Tetragonal Pb2HgCrS4 from first principles

Pb2HgCrS4 was built from Ba2HgCrS4 (P4/mmm; itself made from HgBa2CuO4 by substitution) by replacing Ba by Pb.

We optimised the atoms and lattice with plane-wave PBEsol, keeping the symmetry. For comparison we relaxed it with the machine-learned potential SevenNet-0.

Computing times, on virtual CPUs of a shared Intel Xeon (Granite Rapids) server
Method | k-points | One run
PBEsol | 5×5×3 | 1.9 min on 1 CPU
r2SCAN | 5×5×3 | 2.2 min on 6 CPUs
HSEsol | 3×3×2 | 3.1 min on 6 CPUs
SevenNet-0 | n/a | under 1 s on 1 CPU
One run is the wall time to compute the 16-atom cell from scratch, at fixed geometry with those k-points, plus any analysis of its bands, orbitals and charges, which differs between methods.

A machine-learned potential finds that this structure, once disturbed, distorts and gains at least 60 meV per atom. The formation energy's elemental references include the S8 molecule. Bulk Pb2HgCrS4 was computed with one antiparallel order, which can lower its symmetry. At its relaxed geometry under PBEsol, the parallel order ends about 105 meV per magnetic atom higher, and no other order was tried.

The crystal is tetragonal, P4/mmm (No. 123), with a = 4.550 Å, c = 10.173 Å. Its sites are S 2g (0, 0, 0.2301), 2e (0, 1/2, 1/2); Cr 1b (0, 0, 1/2); Pb 2h (1/2, 1/2, 0.3113); Hg 1a (0, 0, 0).

Property | PBEsol | SevenNet-0
Formation energy (eV/atom) | −0.280 | −0.357
Volume per atom (Å³) | 26.32 | 26.31

It has no band gap in PBEsol.

At 0 K, SevenNet-0 finds it unstable, with imaginary vibration at the zone centre (down to 98i cm⁻¹).